Relaxed structures: CaY2HfAs4

One point defect at a time was put into CaY2HfAs4: As vacancy (next to 2 Ca, 1 Hf and 3 Y); Y vacancy (site 1 of 2). The perfect cell has 32 atoms. Its lattice was held, and the atoms relaxed.

A neutral As vacancy (next to 2 Ca, 1 Hf and 3 Y) in CaY2HfAs4 (P2/m), 32-atom cell, relaxed in r2SCAN:
31
Lattice="4.6732 0 6.675 -6.9748 8.0866 -0.0016 -6.9748 -8.0866 -0.0016" pbc="T T T"
Ca -6.962 -8.057 0.006
Ca -6.962 -4.073 0.006
Y -10.46 -2.004 0
Y -3.485 -2.039 0.002
Ca -6.964 -0.029 0.008
Ca -6.964 4.072 0.008
As -5.864 -2.063 1.741
As -5.866 2.022 1.735
As -5.864 6.106 1.741
As -2.273 -4.053 1.754
As -9.248 0.009 1.752
As -2.242 0.029 1.782
As -2.242 4.014 1.782
Hf -8.124 -2.048 3.337
Hf -1.149 -1.996 3.339
Y -4.66 -0.026 3.312
Hf -8.112 2.022 3.316
Y -4.66 4.07 3.312
Y -4.608 -4.03 3.353
Y -11.583 -0.013 3.351
Hf -1.328 2.022 3.459
As -3.41 -6.065 4.918
As -7.014 -4.068 4.871
As -3.41 -2.051 4.924
As -7.006 0.012 4.915
As -0.04 0.025 4.873
As -3.438 2.022 4.943
As -7.006 4.031 4.915
As -3.41 6.094 4.924
Y -5.701 2.022 6.606
Y 1.181 2.022 6.67

A neutral As vacancy (next to 2 Ca, 1 Hf and 3 Y) in CaY2HfAs4 (P2/m), 32-atom cell, relaxed in PBEsol:
31
Lattice="4.6122 0 6.5944 -6.8889 7.9836 0.002 -6.8889 -7.9836 0.002" pbc="T T T"
Ca -6.876 -7.955 0.009
Ca -6.876 -4.021 0.009
Y -10.331 -1.979 0.006
Y -3.442 -2.012 0.004
Ca -6.879 -0.026 0.01
Ca -6.879 4.018 0.01
As -2.246 -4 1.728
As -5.791 -2.035 1.716
As -9.135 0.008 1.73
As -5.795 1.996 1.708
As -5.791 6.026 1.716
As -2.217 0.029 1.755
As -2.217 3.963 1.755
Y -4.548 -3.969 3.321
Hf -8.023 -2.024 3.301
Hf -1.135 -1.968 3.299
Y -4.606 -0.023 3.275
Hf -8.015 1.996 3.282
Y -4.606 4.015 3.275
Y -4.548 7.961 3.321
Hf -1.316 1.996 3.417
As -6.928 -4.017 4.824
As -0.039 0.025 4.822
As -3.373 -5.988 4.867
As -3.37 -2.023 4.876
As -6.922 0.011 4.866
As -3.404 1.996 4.895
As -6.922 3.981 4.866
As -3.37 6.014 4.876
Y -5.636 1.996 6.529
Y 1.162 1.996 6.592

A neutral Y vacancy (site 1 of 2) in CaY2HfAs4 (P2/m), 32-atom cell, relaxed in r2SCAN:
{"group": "C2/m", "cell": {"a": 13.95, "b": 16.173, "c": 8.148, "beta": 125.01}, "sites": [["As", "4i", 0.2323, 0.5, 0.7266], ["As", "4i", 0.242, 0, 0.7384], ["As", "8j", 0.0007, 0.3746, 0.2631], ["As", "8j", 0.0021, 0.1267, 0.2727], ["As", "8j", 0.2428, 0.2503, 0.7393], ["Ca", "8j", 0.247, 0.1235, 0.9994], ["Hf", "2c", 0, 0, 0.5], ["Hf", "2d", 0, 0.5, 0.5], ["Hf", "4h", 0, 0.2481, 0.5], ["Y", "2b", 0, 0.5, 0], ["Y", "4g", 0, 0.2456, 0], ["Y", "8j", 0.2483, 0.1243, 0.4972]]}

A neutral Y vacancy (site 1 of 2) in CaY2HfAs4 (P2/m), 32-atom cell, relaxed in PBEsol:
{"group": "C2/m", "cell": {"a": 13.778, "b": 15.967, "c": 8.047, "beta": 124.95}, "sites": [["As", "4i", 0.2343, 0.5, 0.7289], ["As", "4i", 0.2426, 0, 0.7396], ["As", "8j", 0.0002, 0.3744, 0.2626], ["As", "8j", 0.0021, 0.1254, 0.2697], ["As", "8j", 0.2428, 0.2503, 0.7402], ["Ca", "8j", 0.247, 0.1236, 0.9993], ["Hf", "2c", 0, 0, 0.5], ["Hf", "2d", 0, 0.5, 0.5], ["Hf", "4h", 0, 0.248, 0.5], ["Y", "2b", 0, 0.5, 0], ["Y", "4g", 0, 0.2463, 0], ["Y", "8j", 0.2487, 0.1246, 0.498]]}
